Relaxed structures: W3Mo5N8

The amount of O in W3Mo5N8 was varied, by putting it in place of one N atom (site 5 of 8) in cells of 48 and 16 atoms. In each cell the atoms and the lattice relaxed.

O substituting for N (site 5 of 8) in W3Mo5N8 (P3m1), 4.17% O, relaxed in r2SCAN (VASP):
{"group": "P31m", "cell": {"a": 4.937, "c": 23.007}, "sites": [["Mo", "3c", 0, 0.6538, 0.7507], ["Mo", "3c", 0, 0.6574, 0.6241], ["Mo", "3c", 0, 0.6667, 0.0009], ["Mo", "3c", 0, 0.6668, 0.1241], ["Mo", "3c", 0, 0.6684, 0.501], ["N", "1a", 0, 0, 0.0643], ["N", "1a", 0, 0, 0.1853], ["N", "1a", 0, 0, 0.5659], ["N", "2b", "1/3", "2/3", 0.0643], ["N", "2b", "1/3", "2/3", 0.1854], ["N", "2b", "1/3", "2/3", 0.5638], ["N", "2b", "1/3", "2/3", 0.6847], ["N", "3c", 0, 0.3334, 0.3159], ["N", "3c", 0, 0.3334, 0.9341], ["N", "3c", 0, 0.3337, 0.4341], ["N", "3c", 0, 0.3349, 0.8161], ["O", "1a", 0, 0, 0.6861], ["W", "3c", 0, 0.666, 0.8755], ["W", "3c", 0, 0.6668, 0.2488], ["W", "3c", 0, 0.6668, 0.3754]]}

O substituting for N (site 5 of 8) in W3Mo5N8 (P3m1), 4.17% O, relaxed in PBEsol (VASP):
{"group": "P31m", "cell": {"a": 4.915, "c": 22.784}, "sites": [["Mo", "3c", 0, 0.332, 0.501], ["Mo", "3c", 0, 0.3332, 0.1241], ["Mo", "3c", 0, 0.3333, 0.0008], ["Mo", "3c", 0, 0.3421, 0.6241], ["Mo", "3c", 0, 0.344, 0.7508], ["N", "1a", 0, 0, 0.0639], ["N", "1a", 0, 0, 0.1854], ["N", "1a", 0, 0, 0.5656], ["N", "2b", "1/3", "2/3", 0.0638], ["N", "2b", "1/3", "2/3", 0.1855], ["N", "2b", "1/3", "2/3", 0.5635], ["N", "2b", "1/3", "2/3", 0.6851], ["N", "3c", 0, 0.6654, 0.8152], ["N", "3c", 0, 0.6663, 0.435], ["N", "3c", 0, 0.6666, 0.3152], ["N", "3c", 0, 0.6666, 0.9347], ["O", "1a", 0, 0, 0.6867], ["W", "3c", 0, 0.3332, 0.3756], ["W", "3c", 0, 0.3333, 0.249], ["W", "3c", 0, 0.3339, 0.8754]]}

O substituting for N (site 5 of 8) in W3Mo5N8 (P3m1), 12.5% O, relaxed in r2SCAN (VASP):
16
Lattice="0 2.458 1.4191 0 -2.458 1.4191 23.3335 0 0" pbc="T T T"
Mo 0.06 0 0
Mo 2.905 0 0
W 5.783 0 0
W 8.705 0 0
Mo 11.598 0 0
Mo 14.425 0 0
Mo 17.64 0 0
W 20.497 0 0
N 1.526 -0.819 1.419
N 4.313 -0.819 1.419
N 13.059 -0.819 1.419
O 16.127 -0.819 1.419
N 7.33 0.819 1.419
N 10.059 0.819 1.419
N 19.123 0.819 1.419
N 21.851 0.819 1.419

O substituting for N (site 5 of 8) in W3Mo5N8 (P3m1), 12.5% O, relaxed in PBEsol (VASP):
16
Lattice="0 2.4481 1.4134 0 -2.4481 1.4134 23.0929 0 0" pbc="T T T"
Mo 0.055 0 0
Mo 2.874 0 0
W 5.727 0 0
W 8.622 0 0
Mo 11.479 0 0
Mo 14.273 0 0
Mo 17.465 0 0
W 20.282 0 0
N 1.498 -0.816 1.413
N 4.276 -0.816 1.413
N 12.923 -0.816 1.413
O 15.96 -0.816 1.413
N 7.242 0.816 1.413
N 9.983 0.816 1.413
N 18.896 0.816 1.413
N 21.642 0.816 1.413
